Crystal record: WTi3C4 (Pmm2)

WTi3C4 was modelled from WMo3C4 (Pmm2; itself made from MoC by substitution) by replacing Mo by Ti.

The DFT code relaxed the cell in r2SCAN, with the DFT code's soft PAW datasets, plane waves to 500 eV, Gaussian smearing of 0.1 eV. A copy was also relaxed with the hybrid HSE06, PBEsol and the machine-learned potential MACE-MPA-0.

Computing times, on virtual CPUs of a shared AMD EPYC server
Method | k-points | One run
r2SCAN | 14×7×8 | 2 min on 1 CPU
PBEsol | 14×7×8 | 79 s on 1 CPU
r2SCAN+SOC | 14×7×8 | 2.6 min on 4 CPUs
HSE06 | 11×6×7 | 82 s on 4 CPUs
HISS | 11×6×7 | 89 s on 4 CPUs
MACE-MPA-0 | n/a | under 1 s on 1 CPU
One run is the wall time to compute the 8-atom cell from scratch, at fixed geometry with those k-points, plus any analysis of its bands, orbitals and charges, which differs between methods.

The formation energy's elemental references include diamond-cubic C. HSE06 tends to make a metal's bands too wide and its moments too large, so a GGA is often nearer to measurement. The density of states is a broadened average over interpolated bands, and can be 20% or more from the value at the Fermi level itself.

The crystal is orthorhombic, Pmm2 (No. 25), with a = 2.745 Å, b = 6.008 Å, c = 5.195 Å. Its sites are C 2h (1/2, 0.240, 0.341), 1d (1/2, 1/2, 0.840), 1c (1/2, 0, 0.817); Ti 2g (0, 0.252, 0.994), 1b (0, 1/2, 0.507); W 1a (0, 0, 0.500).

Property | Method and value
Formation energy (eV/atom) | r2SCAN gives −0.236, HSE06 gives −0.153, PBEsol gives −0.177, MACE-MPA-0 gives −0.277
Volume per atom (Å³) | r2SCAN gives 10.71, HSE06 gives 10.56, PBEsol gives 10.49, MACE-MPA-0 gives 10.66
Bulk modulus (GPa) | MACE-MPA-0 gives 282
Density of states at E_F (states/eV per atom) | r2SCAN gives 0.70, HSE06 gives 0.53, PBEsol gives 0.79
Highest phonon at Γ (cm⁻¹) | PBEsol gives 685, MACE-MPA-0 gives 616

It has no band gap in r2SCAN. It has none in HSE06 or HISS either.

At 0 K, PBEsol finds it unstable, with imaginary vibration at the zone centre (down to 51i cm⁻¹).